Relaxed structures: SiGe

Biaxial strain was applied to SiGe in the (0001) plane. Positive strain is tensile. Indices refer to the conventional cell of the ordered crystal (P3m1). On the cubic axes of the simpler crystal in which Si and Ge aren't told apart, (0001) is of the type {111}. The atoms and the rest of the lattice relaxed, so that the only stress is the imposed one.

SiGe (P3m1), relaxed in PBEsol (GPAW):
{"group": "P3m1", "cell": {"a": 3.932, "c": 9.61}, "sites": [["Ge", "1a", 0, 0, 0.5019], ["Ge", "1b", "1/3", "2/3", 0.1689], ["Ge", "1b", "1/3", "2/3", 0.9126], ["Si", "1a", 0, 0, 0.2516], ["Si", "1c", "2/3", "1/3", 0.5854], ["Si", "1c", "2/3", "1/3", 0.8296]]}

SiGe (P3m1), -0.75% biaxial strain in the (0001) plane, relaxed in PBEsol (GPAW):
{"group": "P3m1", "cell": {"a": 3.903, "c": 9.64}, "sites": [["Ge", "1a", 0, 0, 0.5014], ["Ge", "1b", "1/3", "2/3", 0.1684], ["Ge", "1b", "1/3", "2/3", 0.9131], ["Si", "1a", 0, 0, 0.252], ["Si", "1c", "2/3", "1/3", 0.5859], ["Si", "1c", "2/3", "1/3", 0.8292]]}

SiGe (P3m1), +0.75% biaxial strain in the (0001) plane, relaxed in PBEsol (GPAW):
{"group": "P3m1", "cell": {"a": 3.962, "c": 9.58}, "sites": [["Ge", "1a", 0, 0, 0.5025], ["Ge", "1b", "1/3", "2/3", 0.1694], ["Ge", "1b", "1/3", "2/3", 0.912], ["Si", "1a", 0, 0, 0.2511], ["Si", "1c", "2/3", "1/3", 0.585], ["Si", "1c", "2/3", "1/3", 0.83]]}

SiGe (P3m1), +1.5% biaxial strain in the (0001) plane, relaxed in PBEsol (GPAW):
{"group": "P3m1", "cell": {"a": 3.991, "c": 9.552}, "sites": [["Ge", "1a", 0, 0, 0.503], ["Ge", "1b", "1/3", "2/3", 0.1698], ["Ge", "1b", "1/3", "2/3", 0.9115], ["Si", "1a", 0, 0, 0.2507], ["Si", "1c", "2/3", "1/3", 0.5846], ["Si", "1c", "2/3", "1/3", 0.8304]]}

SiGe (P3m1), +1.5% biaxial strain in the (0001) plane, other dimensions held, relaxed in PBEsol (GPAW):
{"group": "P3m1", "cell": {"a": 3.991, "c": 9.61}, "sites": [["Ge", "1a", 0, 0, 0.5027], ["Ge", "1b", "1/3", "2/3", 0.1696], ["Ge", "1b", "1/3", "2/3", 0.9118], ["Si", "1a", 0, 0, 0.251], ["Si", "1c", "2/3", "1/3", 0.5849], ["Si", "1c", "2/3", "1/3", 0.8301]]}
